Relaxed structures: CrFeCN

Biaxial strain was applied to CrFeCN in the (0001) plane. Positive strain is tensile. The atoms and the rest of the lattice relaxed, so that the only stress is the imposed one.

CrFeCN (P3m1), spin-polarized, relaxed in PBE (GPAW):
{"group": "P3m1", "cell": {"a": 3.314, "c": 4.06}, "sites": [["C", "1a", 0, 0, 0.5602], ["Cr", "1a", 0, 0, 0.058], ["Fe", "1c", "2/3", "1/3", 0.5633], ["N", "1c", "2/3", "1/3", 0.0625]]}

CrFeCN (P3m1), -0.8% biaxial strain in the (0001) plane, spin-polarized, relaxed in PBE (GPAW) (doubtful):
{"group": "P3m1", "cell": {"a": 3.287, "c": 4.091}, "sites": [["C", "1a", 0, 0, 0.5541], ["Cr", "1a", 0, 0, 0.0488], ["Fe", "1c", "2/3", "1/3", 0.577], ["N", "1c", "2/3", "1/3", 0.0642]]}

CrFeCN (P3m1), -1.6% biaxial strain in the (0001) plane, spin-polarized, relaxed in PBE (GPAW) (doubtful):
{"group": "P3m1", "cell": {"a": 3.26, "c": 4.167}, "sites": [["C", "1a", 0, 0, 0.5419], ["Cr", "1a", 0, 0, 0.0467], ["Fe", "1c", "2/3", "1/3", 0.5985], ["N", "1c", "2/3", "1/3", 0.0568]]}

CrFeCN (P3m1), -2.4% biaxial strain in the (0001) plane, spin-polarized, relaxed in PBE (GPAW):
{"group": "P3m1", "cell": {"a": 3.234, "c": 4.239}, "sites": [["C", "1a", 0, 0, 0.5363], ["Cr", "1a", 0, 0, 0.0485], ["Fe", "1c", "2/3", "1/3", 0.6069], ["N", "1c", "2/3", "1/3", 0.0523]]}

CrFeCN (P3m1), -2.4% biaxial strain in the (0001) plane, other dimensions held, spin-polarized, relaxed in PBE (GPAW) (doubtful):
{"group": "P3m1", "cell": {"a": 3.234, "c": 4.061}, "sites": [["C", "1a", 0, 0, 0.5494], ["Cr", "1a", 0, 0, 0.045], ["Fe", "1c", "2/3", "1/3", 0.5836], ["N", "1c", "2/3", "1/3", 0.0661]]}
